Relaxed structures: Ta3Rh

In Ta3Rh, every Rh atom was replaced by Co or Pd. Each began in the structure of Ta3Rh, and the atoms and the lattice relaxed within its symmetry.

Ta3Rh (Cmcm), relaxed in PBEsol:
{"group": "Cmcm", "cell": {"a": 6.432, "b": 9.055, "c": 4.524}, "sites": [["Rh", "4c", 0, 0.3788, 0.25], ["Ta", "4c", 0, 0.1267, 0.75], ["Ta", "8g", 0.2486, 0.1239, 0.25]]}

Ta3Co (Cmcm), relaxed in HSE06 (doubtful: a missing or small moment may come from starting with too little spin, or none):
{"group": "Cmcm", "cell": {"a": 6.166, "b": 9.309, "c": 4.48}, "sites": [["Co", "4c", 0, 0.3379, 0.25], ["Ta", "4c", 0, 0.1207, 0.75], ["Ta", "8g", 0.234, 0.3793, 0.75]]}

Ta3Pd (Cmcm), relaxed in HSE06:
{"group": "Cmcm", "cell": {"a": 6.195, "b": 9.48, "c": 4.684}, "sites": [["Pd", "4c", 0, 0.3449, 0.25], ["Ta", "4c", 0, 0.1242, 0.75], ["Ta", "8g", 0.2416, 0.3875, 0.75]]}

Ta3Co (Cmcm), held on the lattice of Ta3Rh, spin-polarized, relaxed in PBEsol:
{"group": "Cmcm", "cell": {"a": 6.432, "b": 9.055, "c": 4.524}, "sites": [["Co", "4c", 0, 0.3665, 0.25], ["Ta", "4c", 0, 0.1238, 0.75], ["Ta", "8g", 0.2408, 0.3777, 0.75]]}

Ta3Co (Cmcm), held on the lattice of Ta3Rh, spin-polarized, relaxed in HSE06:
{"group": "Cmcm", "cell": {"a": 6.472, "b": 9.072, "c": 4.547}, "sites": [["Co", "4c", 0, 0.3724, 0.25], ["Ta", "4c", 0, 0.1197, 0.75], ["Ta", "8g", 0.2394, 0.3763, 0.75]]}
